Relaxed structures: SiRu

In SiRu, one Si atom in 16 was replaced by V or Hf. All runs used one cell of 32 atoms, in which the atoms and the lattice relaxed.

V substituting for Si in SiRu (Pm-3m), 1 in 16, spin-polarized, relaxed in PBE (VASP):
{"group": "Fm-3m", "cell": {"a": 11.764}, "sites": [["Ru", "32f", 0.1251, 0.1251, 0.3749], ["Ru", "32f", 0.1262, 0.1262, 0.1262], ["Si", "4b", 0, 0, 0.5], ["Si", "8c", 0.25, 0.25, 0.25], ["Si", "24d", 0, 0.25, 0.25], ["Si", "24e", 0, 0, 0.2477], ["V", "4a", 0, 0, 0]]}

Hf substituting for Si in SiRu (Pm-3m), 1 in 16, relaxed in PBE (VASP):
{"group": "Fm-3m", "cell": {"a": 11.827}, "sites": [["Hf", "4a", 0, 0, 0], ["Ru", "32f", 0.1244, 0.1244, 0.3756], ["Ru", "32f", 0.1289, 0.1289, 0.1289], ["Si", "4b", 0, 0, 0.5], ["Si", "8c", 0.25, 0.25, 0.25], ["Si", "24d", 0, 0.25, 0.25], ["Si", "24e", 0, 0, 0.251]]}
